Relaxed structures from a DFT study of Er on Y's site in Y2O3 (Ia-3)

They can include metastable forms and reference structures, such as a clean host or a free molecule. Learned potentials proposed many of the starting structures, and made any amorphous part.

A periodic cell (ErO48Y31), relaxed in r2SCAN:
80
Lattice="0 0 -10.6087 0 10.6087 0 10.6087 0 0" pbc="T T T"
Y 2.649 2.993 -10.607
O 3.816 1.379 -9.566
O 6.799 3.925 -9.568
O 1.491 6.687 -9.568
O 9.125 9.238 -9.584
O 9.582 1.479 -9.241
O 1.041 3.815 -9.232
O 6.347 6.798 -9.235
O 4.255 9.114 -9.234
O 6.686 1.042 -9.118
O 3.925 4.261 -9.118
O 9.229 6.352 -9.12
O 1.37 9.581 -9.129
Y 5.306 2.654 -8.304
Y 0 7.962 -8.312
Y 2.996 0.002 -7.961
Y 2.305 5.306 -7.959
Y 7.61 5.306 -7.96
Y 8.307 10.605 -7.964
Y 0.002 2.649 -7.615
Y 5.303 7.956 -7.615
O 1.38 1.042 -6.796
O 9.23 4.259 -6.803
O 3.924 6.348 -6.8
O 6.682 9.565 -6.802
O 4.261 1.494 -6.684
O 6.349 3.812 -6.685
O 1.041 6.8 -6.687
O 9.566 9.116 -6.689
O 9.114 1.377 -6.355
O 1.492 3.926 -6.35
O 6.796 6.682 -6.35
O 3.809 9.232 -6.352
Y -0.001 0.001 -5.308
Y 5.304 -0.001 -5.305
Y 2.651 2.307 -5.305
Y 7.956 2.995 -5.307
Y 5.302 5.304 -5.307
Y 10.607 5.305 -5.307
Y 2.65 7.614 -5.307
Y 7.955 8.301 -5.31
O 6.798 1.377 -4.262
O 3.811 3.925 -4.263
O 9.112 6.681 -4.264
O 1.491 9.232 -4.26
O 1.041 1.492 -3.924
O 9.565 3.808 -3.928
O 4.257 6.796 -3.929
O 6.348 9.113 -3.929
O 3.924 1.043 -3.81
O 6.683 4.26 -3.815
O 1.376 6.349 -3.813
O 9.228 9.566 -3.817
Y 5.305 2.652 -2.998
Y 10.605 7.959 -2.999
Y 7.612 -0.001 -2.653
Y 2.995 5.302 -2.654
Y 8.302 5.302 -2.654
Y 2.299 0.002 -2.648
Y 10.605 2.646 -2.302
Y 5.301 7.955 -2.31
O 9.236 1.026 -1.483
O 1.376 4.255 -1.494
O 6.681 6.348 -1.498
O 3.921 9.566 -1.495
O 6.35 1.493 -1.378
O 4.257 3.808 -1.379
O 9.564 6.795 -1.382
O 1.026 9.127 -1.374
O 1.479 1.37 -1.027
O 9.115 3.921 -1.044
O 3.807 6.683 -1.046
O 6.793 9.23 -1.048
Y 7.961 2.301 0
Y 5.304 5.304 -0.004
Y 10.607 5.305 -0.003
Y 7.957 7.614 -0.005
Y 2.645 8.306 -0.006
Er -0.001 10.607 -0.002
Y 5.303 10.607 -0.002

A periodic cell (ErO48Y31, charge +2), relaxed in r2SCAN:
80
Lattice="0 0 -10.6087 0 10.6087 0 10.6087 0 0" pbc="T T T"
Y 2.947 8.089 -10.529
O 1.325 9.513 -9.669
O 3.808 1.381 -9.586
O 6.795 3.937 -9.561
O 9.101 9.307 -9.564
O 1.531 6.668 -9.53
O 9.488 1.578 -9.221
O 1.037 3.802 -9.228
O 6.317 6.807 -9.245
O 4.287 9.131 -9.171
O 6.664 1.055 -9.129
O 3.928 4.273 -9.136
O 9.228 6.382 -9.114
Y 10.569 7.926 -8.359
Y 5.303 2.675 -8.311
Y 7.605 5.312 -7.956
Y 8.273 0.024 -7.929
Y 3.076 0.059 -7.949
Y 2.317 5.288 -7.939
Y 10.599 2.662 -7.602
Y 5.319 7.939 -7.574
O 1.364 0.943 -6.882
O 9.225 4.265 -6.817
O 3.913 6.359 -6.784
O 6.681 9.57 -6.791
O 4.247 1.468 -6.713
O 6.345 3.809 -6.694
O 1.032 6.832 -6.696
O 9.6 9.117 -6.704
O 9.146 1.365 -6.312
O 1.482 3.898 -6.346
O 6.813 6.683 -6.342
O 3.775 9.249 -6.335
Y 2.649 2.301 -5.317
Y 7.956 2.997 -5.313
Y 0 5.3 -5.341
Y 5.304 5.297 -5.317
Y 2.647 7.621 -5.279
Y 7.966 8.313 -5.33
Y 0.011 10.596 -5.279
Y 5.308 10.596 -5.299
O 6.784 1.376 -4.286
O 3.811 3.897 -4.298
O 9.139 6.702 -4.262
O 9.563 3.831 -3.952
O 6.354 9.111 -3.953
O 1.503 9.212 -4.013
O 1.069 1.497 -3.94
O 4.254 6.782 -3.947
O 3.919 1.032 -3.796
O 6.688 4.27 -3.815
O 1.361 6.328 -3.824
O 9.24 9.545 -3.797
Y 5.315 2.661 -3.021
Y 10.539 7.865 -3.04
Y 7.59 0.003 -2.685
Y 3.001 5.261 -2.694
Y 8.298 5.298 -2.659
Y 2.379 0.076 -2.602
Y 10.605 2.698 -2.353
Y 5.339 7.929 -2.361
O 9.182 1.097 -1.544
O 1.374 4.273 -1.502
O 6.719 6.357 -1.5
O 3.905 9.484 -1.47
O 6.322 1.491 -1.395
O 4.255 3.775 -1.4
O 9.597 6.836 -1.364
O 9.112 3.95 -1.051
O 3.888 6.594 -1.112
O 6.793 9.239 -1.07
O 1.413 1.385 -1.035
O 1.079 9.123 -0.553
Y 5.321 0.011 -0.014
Er 10.38 0.25 -0.007
Y 7.881 2.369 -0.028
Y 2.643 3.006 -0.004
Y 0.013 5.294 0.001
Y 5.345 5.257 -0.036
Y 7.938 7.644 -0.004

A periodic cell (ErO48Y31, charge -2), relaxed in r2SCAN:
80
Lattice="0 0 -10.6087 0 10.6087 0 10.6087 0 0" pbc="T T T"
Y 0.01 5.259 -10.603
O 6.808 3.922 -9.566
O 1.512 6.659 -9.566
O 3.792 1.383 -9.541
O 9.111 9.22 -9.494
O 9.562 1.462 -9.265
O 1.078 3.781 -9.229
O 6.316 6.793 -9.225
O 4.231 9.121 -9.216
O 6.669 1.045 -9.107
O 3.936 4.258 -9.12
O 9.252 6.342 -9.146
O 1.354 9.554 -9.149
Y 5.308 2.654 -8.297
Y 0 7.951 -8.314
Y 2.321 5.299 -7.956
Y 7.619 5.342 -7.994
Y 2.973 10.597 -7.966
Y 8.304 10.604 -7.97
Y 10.606 2.645 -7.647
Y 5.301 7.956 -7.623
O 1.391 1.068 -6.829
O 9.239 4.274 -6.824
O 3.924 6.342 -6.786
O 6.676 9.569 -6.802
O 4.266 1.491 -6.683
O 6.351 3.824 -6.695
O 1.054 6.799 -6.689
O 9.582 9.107 -6.71
O 9.13 1.394 -6.387
O 1.498 3.927 -6.354
O 6.795 6.689 -6.355
O 3.796 9.231 -6.337
Y 0.016 0.001 -5.351
Y 5.328 0.002 -5.282
Y 2.663 2.313 -5.311
Y 7.965 2.987 -5.318
Y 0.01 5.329 -5.291
Y 5.319 5.31 -5.301
Y 2.625 7.61 -5.269
Y 7.956 8.324 -5.314
O 6.8 1.386 -4.303
O 3.833 3.916 -4.269
O 9.113 6.703 -4.287
O 1.473 9.243 -4.269
O 1.054 1.504 -3.951
O 9.199 9.681 -3.994
O 9.578 3.809 -3.943
O 4.265 6.787 -3.921
O 6.333 9.104 -3.908
O 3.931 1.045 -3.811
O 6.699 4.256 -3.824
O 1.395 6.308 -3.818
Y 5.351 2.617 -3
Y 10.45 8.081 -2.914
Y 2.996 5.292 -2.655
Y 8.334 5.297 -2.663
Y 2.305 10.601 -2.66
Y 7.705 10.441 -2.53
Y 0.004 2.64 -2.315
Y 5.306 7.948 -2.286
O 9.229 1.116 -1.508
O 1.404 4.221 -1.49
O 6.712 6.324 -1.508
O 3.909 9.575 -1.503
O 6.35 1.465 -1.368
O 4.282 3.787 -1.38
O 9.69 6.617 -1.419
O 1.125 9.101 -1.391
O 1.472 1.345 -1.056
O 9.117 3.9 -1.036
O 3.818 6.668 -1.041
O 6.625 9.192 -0.928
Y 8.089 7.697 -0.169
Er 10.499 10.491 -0.12
Y 5.268 0.008 -0.001
Y 7.96 2.296 -0.01
Y 2.654 2.963 -0.013
Y 5.338 5.319 0
Y 2.649 8.296 -0.006

A periodic cell (ErO48Y31), relaxed in r2SCAN:
80
Lattice="0 0 -10.6087 0 10.6087 0 10.6087 0 0" pbc="T T T"
Y 0.005 0.004 -10.606
Y 5.3 0.001 -10.607
Y 2.653 8.305 -10.606
O 3.8 1.369 -9.553
O 6.796 3.927 -9.567
O 1.492 6.686 -9.566
O 9.12 9.232 -9.567
O 9.562 1.494 -9.233
O 1.041 3.813 -9.234
O 6.344 6.799 -9.234
O 4.254 9.127 -9.225
O 6.68 1.044 -9.117
O 3.923 4.26 -9.118
O 9.231 6.351 -9.117
O 1.39 9.577 -9.106
Y 5.3 2.652 -8.301
Y 0.003 7.961 -8.303
Er 3.004 0.001 -7.959
Y 2.305 5.305 -7.959
Y 7.611 5.306 -7.959
Y 8.301 10.608 -7.959
Y 0.004 2.648 -7.615
Y 5.3 7.96 -7.616
O 1.391 1.032 -6.811
O 9.23 4.258 -6.802
O 3.923 6.35 -6.799
O 6.679 9.564 -6.8
O 4.255 1.482 -6.693
O 6.346 3.81 -6.685
O 1.042 6.796 -6.684
O 9.564 9.115 -6.684
O 9.12 1.376 -6.35
O 1.492 3.924 -6.351
O 3.797 9.241 -6.364
O 6.795 6.683 -6.35
Y 2.653 2.304 -5.312
Y 7.956 2.995 -5.308
Y 5.302 5.305 -5.308
Y 10.607 5.303 -5.307
Y 2.65 7.615 -5.309
Y 7.956 8.301 -5.307
Y 0.004 10.606 -5.311
Y 5.301 10.607 -5.309
O 6.795 1.378 -4.266
O 3.81 3.925 -4.264
O 9.114 6.683 -4.263
O 1.493 9.23 -4.26
O 1.043 1.493 -3.933
O 9.563 3.811 -3.929
O 4.258 6.799 -3.93
O 6.345 9.114 -3.93
O 3.924 1.042 -3.816
O 6.682 4.261 -3.814
O 1.377 6.348 -3.815
O 9.231 9.566 -3.815
Y 5.303 2.651 -3.001
Y 0 7.958 -2.998
Y 2.306 0 -2.654
Y 7.61 0 -2.656
Y 2.996 5.305 -2.654
Y 8.3 5.304 -2.653
Y 10.607 2.652 -2.311
Y 5.302 7.956 -2.309
O 9.229 1.044 -1.494
O 1.378 4.26 -1.494
O 6.681 6.348 -1.495
O 3.924 9.566 -1.493
O 6.345 1.492 -1.38
O 4.258 3.809 -1.38
O 9.563 6.799 -1.38
O 1.043 9.116 -1.376
O 1.492 1.38 -1.049
O 9.115 3.926 -1.045
O 3.81 6.684 -1.044
O 6.795 9.232 -1.046
Y 7.954 2.309 -0.003
Y 2.65 2.994 0.001
Y -0.001 5.306 -0.003
Y 5.303 5.303 -0.003
Y 7.956 7.614 -0.001

A periodic cell (ErO48Y31, charge +2), relaxed in r2SCAN:
80
Lattice="0 0 -10.6087 0 10.6087 0 10.6087 0 0" pbc="T T T"
Y 7.967 7.622 -10.608
O 3.843 1.376 -9.571
O 6.793 3.929 -9.561
O 9.175 9.229 -9.558
O 1.486 6.82 -9.513
O 9.512 1.531 -9.264
O 1.042 3.856 -9.252
O 6.348 6.809 -9.235
O 4.183 9.105 -9.243
O 6.671 1.037 -9.112
O 3.925 4.27 -9.125
O 9.23 6.341 -9.097
O 1.117 10.102 -8.525
Y 5.314 2.677 -8.306
Y 10.527 7.895 -8.216
Er 3.222 0 -7.956
Y 8.303 0 -7.956
Y 2.312 5.304 -7.956
Y 7.601 5.304 -7.956
Y 10.526 2.714 -7.696
Y 5.313 7.932 -7.606
O 1.115 0.506 -7.386
O 9.23 4.268 -6.814
O 3.925 6.338 -6.787
O 6.671 9.571 -6.8
O 4.184 1.504 -6.668
O 6.348 3.801 -6.677
O 1.042 6.752 -6.66
O 9.512 9.078 -6.647
O 9.175 1.38 -6.353
O 1.486 3.788 -6.399
O 6.793 6.679 -6.352
O 3.844 9.233 -6.34
Y 7.967 2.987 -5.304
Y 0.008 5.28 -5.285
Y 5.331 5.314 -5.301
Y 2.664 7.609 -5.295
Y 7.941 8.269 -5.291
Y 10.547 10.531 -5.261
Y 5.331 10.6 -5.272
Y 2.751 2.395 -5.206
O 6.82 1.374 -4.26
O 9.146 6.674 -4.255
O 3.836 3.939 -4.241
O 1.492 9.223 -4.229
O 1.071 1.485 -4.039
O 9.571 3.803 -3.933
O 4.273 6.796 -3.929
O 6.363 9.124 -3.924
O 3.955 1.066 -3.778
O 6.7 4.26 -3.812
O 1.391 6.338 -3.804
O 9.244 9.55 -3.796
Y 5.35 2.661 -2.968
Y 0.016 7.934 -2.969
Y 2.331 0.001 -2.651
Y 7.623 0 -2.652
Y 3.01 5.304 -2.652
Y 8.31 5.305 -2.652
Y 0.016 2.675 -2.334
Y 5.351 7.947 -2.335
O 9.245 1.059 -1.507
O 1.391 4.271 -1.498
O 6.7 6.348 -1.491
O 3.955 9.542 -1.526
O 6.363 1.484 -1.379
O 4.274 3.813 -1.374
O 9.572 6.806 -1.37
O 1.072 9.123 -1.264
O 1.492 1.386 -1.074
O 3.836 6.669 -1.063
O 9.146 3.934 -1.048
O 6.82 9.235 -1.042
Y 2.751 8.214 -0.097
Y 5.331 0.008 -0.032
Y 10.546 0.078 -0.043
Y 7.941 2.34 -0.012
Y 2.664 3 -0.009
Y 0.008 5.328 -0.017
Y 5.331 5.296 -0.002

A periodic cell (ErO48Y31, charge -2), relaxed in r2SCAN:
80
Lattice="0 0 -10.6087 0 10.6087 0 10.6087 0 0" pbc="T T T"
Y 7.95 7.644 -10.605
Y 2.653 8.309 -10.603
Y 0.116 0.126 -10.493
Y 2.516 2.908 -10.456
O 3.962 1.402 -9.665
O 6.782 3.942 -9.579
O 1.488 6.705 -9.584
O 9.123 9.255 -9.544
O 9.453 1.525 -9.218
O 0.923 3.989 -9.203
O 6.318 6.821 -9.241
O 4.252 9.157 -9.242
O 6.688 1.034 -9.12
O 3.892 4.277 -9.111
O 9.201 6.383 -9.13
O 1.403 9.479 -9.079
Y 5.296 2.655 -8.332
Y 10.602 7.965 -8.3
Er 2.903 0.162 -8.09
Y 8.291 0.01 -7.957
Y 2.273 5.311 -7.96
Y 7.607 5.314 -7.967
Y 0.152 2.526 -7.709
Y 5.253 7.993 -7.623
O 9.21 4.297 -6.806
O 3.908 6.354 -6.799
O 6.67 9.562 -6.808
O 4.259 1.492 -6.726
O 6.339 3.817 -6.699
O 1.028 6.795 -6.678
O 9.547 9.103 -6.668
O 1.418 0.918 -6.645
O 6.772 6.691 -6.352
O 9.135 1.364 -6.348
O 1.494 3.901 -6.341
O 3.792 9.232 -6.335
Y 7.98 2.996 -5.353
Y 2.649 2.28 -5.315
Y 5.286 5.298 -5.322
Y 10.595 5.278 -5.333
Y 2.64 7.622 -5.308
Y 7.942 8.295 -5.309
Y 5.272 10.604 -5.345
Y 10.595 10.603 -5.278
O 6.804 1.378 -4.289
O 3.808 3.919 -4.269
O 9.108 6.681 -4.27
O 1.475 9.21 -4.239
O 1.023 1.5 -3.925
O 9.55 3.812 -3.937
O 4.255 6.787 -3.929
O 6.336 9.118 -3.94
O 3.929 1.038 -3.828
O 6.679 4.267 -3.836
O 1.367 6.332 -3.802
O 9.216 9.541 -3.792
Y 5.301 2.652 -3.002
Y 0.002 7.962 -2.976
Y 7.63 0.013 -2.658
Y 8.283 5.311 -2.665
Y 2.308 10.608 -2.661
Y 2.986 5.268 -2.629
Y 10.607 2.662 -2.318
Y 5.298 7.955 -2.323
O 9.241 1.076 -1.489
O 1.353 4.271 -1.477
O 6.668 6.35 -1.501
O 3.941 9.563 -1.513
O 6.364 1.488 -1.407
O 4.286 3.813 -1.396
O 9.527 6.83 -1.392
O 1.065 9.13 -1.362
O 1.514 1.4 -1.157
O 9.094 3.954 -1.058
O 3.8 6.685 -1.054
O 6.814 9.228 -1.078
Y 7.948 2.32 -0.011
Y 5.266 5.287 -0.012
Y 10.595 5.348 -0.017
Y 5.331 10.604 -0.009

A periodic cell (ErO48Y31, charge -1, atomic moments summing to 0.6 μB), relaxed in r2SCAN:
80
Lattice="0 0 -10.6087 0 10.6087 0 10.6087 0 0" pbc="T T T"
Y 5.281 0.001 -10.594
Y 10.603 5.326 -10.598
Y 7.97 7.614 -10.591
O 6.785 3.924 -9.572
O 1.505 6.701 -9.569
O 9.132 9.24 -9.571
O 3.774 1.351 -9.548
O 9.549 1.506 -9.25
O 1.032 3.815 -9.244
O 6.345 6.797 -9.234
O 4.25 9.111 -9.212
O 1.4 9.639 -9.226
O 6.67 1.043 -9.12
O 3.917 4.252 -9.124
O 9.238 6.355 -9.1
Y 5.274 2.631 -8.303
Y 0.098 8.04 -8.244
Y 8.295 -0.001 -7.962
Y 2.286 5.29 -7.96
Y 7.611 5.306 -7.962
Er 2.942 10.519 -7.891
Y 10.6 2.649 -7.623
Y 5.304 7.961 -7.605
O 1.401 1.109 -6.846
O 9.209 4.245 -6.799
O 3.903 6.349 -6.823
O 6.684 9.575 -6.805
O 4.251 1.461 -6.691
O 6.327 3.8 -6.687
O 0.977 6.673 -6.703
O 9.476 9.088 -6.703
O 9.131 1.359 -6.362
O 1.485 3.91 -6.344
O 6.786 6.675 -6.35
O 3.907 9.23 -6.315
Y 2.562 7.674 -5.413
Y 0.097 10.504 -5.414
Y 5.317 0.004 -5.305
Y 2.651 2.3 -5.319
Y 7.954 2.98 -5.318
Y 5.276 5.319 -5.313
Y 10.593 5.277 -5.301
Y 7.946 8.296 -5.303
O 6.807 1.384 -4.253
O 3.801 3.929 -4.268
O 9.098 6.667 -4.258
O 1.515 9.215 -4.181
O 1.049 1.475 -3.955
O 9.541 3.789 -3.923
O 4.245 6.818 -3.949
O 6.352 9.12 -3.919
O 3.934 1.049 -3.807
O 6.67 4.268 -3.822
O 1.363 6.345 -3.836
O 9.242 9.554 -3.833
Y 5.3 2.658 -3.001
Y 10.605 7.954 -3.001
Y 2.307 0.007 -2.654
Y 2.988 5.326 -2.676
Y 8.291 5.299 -2.653
Y 7.619 10.6 -2.661
Y 0.002 2.647 -2.33
Y 5.294 7.957 -2.32
O 9.217 1.059 -1.517
O 1.372 4.272 -1.504
O 6.678 6.347 -1.494
O 3.927 9.572 -1.493
O 6.332 1.491 -1.381
O 4.253 3.814 -1.385
O 9.557 6.799 -1.378
O 1.027 9.117 -1.387
O 1.483 1.393 -1.064
O 3.807 6.686 -1.052
O 9.115 3.929 -1.041
O 6.796 9.23 -1.035
Y 10.598 0.014 -0.024
Y 7.944 2.31 -0.01
Y 2.644 2.986 -0.001
Y 5.294 5.307 -0.003
Y 2.648 8.321 -0.01

A periodic cell (ErO96Y63), relaxed in r2SCAN:
160
Lattice="-10.6087 -10.6087 0 -10.6087 0 -10.6087 0 -10.6087 -10.6087" pbc="T T T"
O -12.097 -11.985 -20.174
O -14.869 -14.42 -19.839
O -17.292 -16.957 -19.724
Y -13.606 -15.913 -18.565
Y -12.914 -10.609 -18.565
Y -15.913 -13.261 -18.22
Y -10.603 -7.961 -18.221
O -17.291 -14.87 -17.406
O -14.534 -11.652 -17.406
O -9.217 -9.577 -17.417
O -16.961 -19.736 -17.299
O -14.87 -17.407 -17.291
O -11.652 -12.102 -17.291
O -19.723 -17.293 -16.958
O -14.42 -14.535 -16.956
O -12.098 -9.232 -16.957
Y -13.261 -18.22 -15.913
Y -15.914 -15.913 -15.913
Y -18.565 -13.606 -15.913
Y -13.261 -12.915 -15.913
Y -10.603 -10.612 -15.917
Y -7.955 -8.305 -15.919
O -14.421 -19.841 -14.871
O -17.407 -17.293 -14.871
O -12.102 -14.535 -14.869
O -9.114 -11.987 -14.866
O -14.419 -9.23 -14.869
O -11.652 -17.406 -14.535
O -16.956 -14.42 -14.535
O -14.869 -12.102 -14.534
O -9.564 -9.116 -14.538
O -11.652 -6.798 -14.536
O -14.535 -16.957 -14.42
O -19.839 -14.87 -14.42
O -9.23 -14.869 -14.421
O -11.985 -11.65 -14.421
O -6.683 -9.566 -14.422
Y -15.914 -18.566 -13.607
Y -10.609 -13.261 -13.606
Y -18.219 -15.913 -13.261
Y -12.916 -15.913 -13.261
Y -13.606 -10.609 -13.26
Y -8.301 -10.608 -13.26
Y -2.997 -10.608 -13.261
Y -12.915 -5.304 -13.261
Y -10.609 -18.565 -12.916
Y -15.914 -13.26 -12.915
Y -5.304 -13.261 -12.916
Y -10.608 -7.957 -12.917
O -11.985 -20.175 -12.1
O -9.23 -16.957 -12.101
O -14.535 -14.869 -12.102
O -17.291 -11.651 -12.1
O -6.682 -11.652 -12.102
O -11.987 -9.565 -12.102
O -9.231 -6.347 -12.102
O -11.652 -14.42 -11.986
O -20.172 -12.101 -11.984
O -9.565 -12.101 -11.986
O -14.871 -9.116 -11.985
O -4.261 -9.115 -11.987
O -6.347 -6.797 -11.987
O -11.652 -3.811 -11.986
O -12.102 -17.291 -11.652
O -17.407 -14.533 -11.651
O -6.797 -14.535 -11.652
O -3.81 -11.987 -11.652
O -9.115 -9.23 -11.652
O -12.101 -6.682 -11.652
O -14.422 -11.985 -11.65
Y -7.957 -18.223 -10.606
Y -10.608 -15.913 -10.609
Y -13.261 -13.605 -10.609
Y -18.563 -12.912 -10.604
Y -7.956 -12.915 -10.609
Y -21.211 -10.605 -10.604
Y -15.916 -10.607 -10.605
Y -10.609 -10.608 -10.608
Y -5.304 -10.609 -10.609
Y -13.261 -8.302 -10.608
Y -2.652 -8.302 -10.609
Y -7.956 -7.611 -10.608
Y -10.608 -5.303 -10.608
Y -5.305 -5.304 -10.609
Y -13.26 -2.996 -10.607
O -9.115 -14.535 -9.565
O -12.102 -11.986 -9.565
O -17.416 -9.24 -9.551
O -6.797 -9.23 -9.565
O -14.421 -6.683 -9.564
O -3.811 -6.682 -9.566
O -9.114 -3.924 -9.564
O -9.565 -17.406 -9.231
O -14.871 -14.418 -9.23
O -16.962 -12.091 -9.222
O -6.347 -12.102 -9.23
O -11.652 -9.115 -9.23
O -1.043 -9.115 -9.23
O -9.565 -6.797 -9.23
O -11.987 -14.869 -9.116
O -9.23 -11.652 -9.115
O -14.536 -9.565 -9.115
O -3.926 -9.565 -9.115
O -6.682 -6.347 -9.115
O -11.985 -4.259 -9.113
O -9.217 -1.032 -9.103
Y -10.609 -13.261 -8.302
Y -15.916 -7.957 -8.299
Y -5.304 -7.956 -8.302
Y -10.604 -2.648 -8.3
Y -8.302 -15.913 -7.957
Er -18.212 -10.608 -7.957
Y -12.916 -10.609 -7.956
Y -7.611 -10.609 -7.956
Y -8.302 -5.304 -7.956
Y -2.997 -5.304 -7.957
Y -10.609 -7.956 -7.611
Y -5.307 -2.649 -7.613
O -14.536 -11.653 -6.798
O -9.23 -9.565 -6.797
O -1.376 -6.35 -6.8
O -11.987 -6.348 -6.797
O -6.683 -4.259 -6.798
O -9.565 -14.42 -6.683
O -11.652 -12.102 -6.683
O -6.347 -9.115 -6.682
O -4.261 -6.797 -6.682
O -9.566 -3.811 -6.682
O -6.81 -1.368 -6.362
O -6.797 -11.987 -6.347
O -12.102 -9.231 -6.348
O -9.115 -6.682 -6.348
O -3.813 -3.925 -6.349
Y -13.261 -12.916 -5.304
Y -10.609 -10.609 -5.304
Y -5.304 -10.609 -5.304
Y -7.956 -8.302 -5.304
Y -2.651 -7.612 -5.306
Y -10.609 -5.304 -5.304
Y -5.305 -5.303 -5.305
Y 0.001 -5.305 -5.305
Y -7.958 -2.993 -5.307
Y -5.306 -0.002 -5.306
O -9.115 -11.987 -4.261
O -6.797 -6.682 -4.261
O -1.492 -3.926 -4.261
O -9.565 -9.116 -3.927
O -6.349 -3.809 -3.928
O -4.262 -1.493 -3.927
O -11.986 -11.653 -3.811
O -6.682 -9.565 -3.811
O -3.926 -6.348 -3.812
Y -10.608 -13.261 -2.996
Y -5.304 -7.956 -2.997
Y -8.301 -10.609 -2.652
Y -7.611 -5.304 -2.652
O -3.926 -4.261 -1.492
O -6.349 -6.799 -1.377
O -9.115 -9.229 -1.046
Y -5.304 -5.305 0.001

A periodic cell (ErO96Y63, charge +2), relaxed in r2SCAN:
160
Lattice="-10.6087 -10.6087 0 -10.6087 0 -10.6087 0 -10.6087 -10.6087" pbc="T T T"
O -12.064 -11.989 -20.165
O -14.871 -14.425 -19.84
O -17.293 -16.966 -19.731
O -9.49 -11.119 -19.131
Y -13.617 -15.926 -18.563
Y -12.943 -10.609 -18.565
Y -10.705 -7.907 -18.299
Y -15.932 -13.264 -18.232
O -9.49 -10.099 -18
O -17.301 -14.89 -17.403
O -14.557 -11.656 -17.412
O -17.038 -19.715 -17.288
O -14.883 -17.425 -17.287
O -11.728 -12.135 -17.265
O -19.75 -17.444 -17.003
O -14.433 -14.546 -16.962
O -12.064 -9.228 -16.965
Y -13.252 -18.226 -15.913
Y -15.898 -15.901 -15.917
Y -18.57 -13.613 -15.91
Y -13.306 -12.946 -15.901
Y -10.689 -10.686 -15.883
Y -10.612 -5.322 -15.909
Y -7.87 -8.226 -15.824
O -14.408 -19.843 -14.86
O -17.4 -17.28 -14.854
O -12.106 -14.539 -14.868
O -9.13 -11.985 -14.893
O -14.419 -9.232 -14.883
O -9.557 -9.121 -14.666
O -11.651 -17.409 -14.533
O -16.954 -14.426 -14.536
O -14.873 -12.095 -14.535
O -11.656 -6.803 -14.544
O -14.532 -16.955 -14.42
O -19.843 -14.886 -14.417
O -9.223 -14.867 -14.418
O -11.994 -11.66 -14.422
O -6.66 -9.545 -14.403
Y -15.877 -18.559 -13.577
Y -10.605 -13.281 -13.6
Y -18.222 -15.913 -13.261
Y -12.916 -15.913 -13.261
Y -13.606 -10.595 -13.268
Y -8.296 -10.62 -13.276
Y -2.997 -10.622 -13.254
Y -12.918 -5.304 -13.261
Y -10.605 -18.545 -12.922
Y -15.877 -13.267 -12.944
Y -5.307 -13.264 -12.912
Y -10.605 -7.953 -12.941
O -11.994 -20.166 -12.099
O -9.223 -16.959 -12.104
O -14.533 -14.871 -12.102
O -17.268 -11.672 -12.119
O -6.688 -11.652 -12.115
O -11.978 -9.554 -12.125
O -9.234 -6.332 -12.105
O -11.651 -14.417 -11.988
O -9.56 -12.1 -12.002
O -14.863 -9.116 -11.991
O -4.265 -9.123 -11.987
O -6.346 -6.791 -11.986
O -11.656 -3.806 -11.978
O -20.166 -12.096 -11.856
O -12.106 -17.287 -11.654
O -17.4 -14.546 -11.667
O -6.792 -14.537 -11.652
O -14.408 -11.983 -11.662
O -9.112 -9.22 -11.704
O -12.078 -6.678 -11.655
O -3.81 -11.986 -11.639
Y -18.479 -12.991 -10.697
Y -10.689 -21.14 -10.639
Y -7.952 -18.224 -10.614
Y -10.607 -15.903 -10.621
Y -13.252 -13.6 -10.608
Y -7.958 -12.922 -10.611
Y -15.881 -10.6 -10.645
Y -10.603 -10.61 -10.62
Y -5.321 -10.608 -10.605
Y -13.243 -8.297 -10.613
Y -2.697 -8.272 -10.621
Y -7.961 -7.604 -10.612
Y -10.612 -5.287 -10.613
Y -5.289 -5.316 -10.605
Y -13.27 -2.993 -10.608
O -9.107 -14.545 -9.558
O -12.092 -11.986 -9.567
O -17.372 -9.244 -9.57
O -6.816 -9.222 -9.565
O -14.419 -6.69 -9.567
O -3.824 -6.671 -9.56
O -9.142 -3.774 -9.519
O -1.119 -9.083 -9.257
O -9.581 -17.411 -9.25
O -14.883 -14.401 -9.235
O -17.038 -12.111 -9.234
O -6.355 -12.101 -9.236
O -11.641 -9.111 -9.239
O -9.565 -6.748 -9.234
O -11.99 -14.872 -9.119
O -9.234 -11.655 -9.125
O -14.536 -9.575 -9.117
O -3.948 -9.561 -9.11
O -6.692 -6.327 -9.118
O -11.997 -4.266 -9.095
Y -10.604 -13.268 -8.298
Y -5.323 -7.953 -8.29
Y -15.896 -7.935 -8.319
Y -10.706 -2.702 -8.222
Y -8.304 -15.935 -7.964
Er -17.992 -10.609 -7.957
Y -12.903 -10.609 -7.957
Y -7.625 -10.608 -7.956
Y -3.008 -5.292 -7.959
Y -8.304 -5.282 -7.949
Y -10.604 -7.949 -7.615
Y -5.288 -2.674 -7.594
O -14.536 -11.642 -6.796
O -9.235 -9.563 -6.789
O -11.99 -6.345 -6.794
O -1.389 -6.343 -6.818
O -6.685 -4.252 -6.79
O -9.565 -14.469 -6.679
O -11.641 -12.107 -6.674
O -6.355 -9.116 -6.678
O -4.262 -6.792 -6.682
O -9.581 -3.807 -6.663
O -9.107 -6.672 -6.354
O -6.816 -11.995 -6.348
O -12.092 -9.231 -6.345
O -3.811 -3.918 -6.346
O -6.763 -1.365 -6.343
Y -13.243 -12.92 -5.301
Y -10.603 -10.607 -5.293
Y -5.321 -10.61 -5.308
Y -7.958 -8.296 -5.302
Y -2.662 -7.615 -5.304
Y -10.607 -5.315 -5.292
Y -5.304 -5.306 -5.296
Y -7.952 -2.993 -5.299
Y -5.273 -0.009 -5.268
O -6.792 -6.68 -4.261
O -1.47 -3.93 -4.259
O -9.112 -11.997 -4.21
O -9.56 -9.118 -3.912
O -6.346 -3.804 -3.927
O -4.255 -1.492 -3.922
O -11.978 -11.663 -3.788
O -6.688 -9.565 -3.798
O -3.921 -6.349 -3.813
Y -10.605 -13.264 -2.972
Y -5.306 -7.953 -3
Y -7.606 -5.304 -2.652
Y -8.296 -10.598 -2.637
O -3.921 -4.26 -1.491
O -6.346 -6.804 -1.377
O -9.13 -9.233 -1.02
Y -5.304 -5.303 -0.008
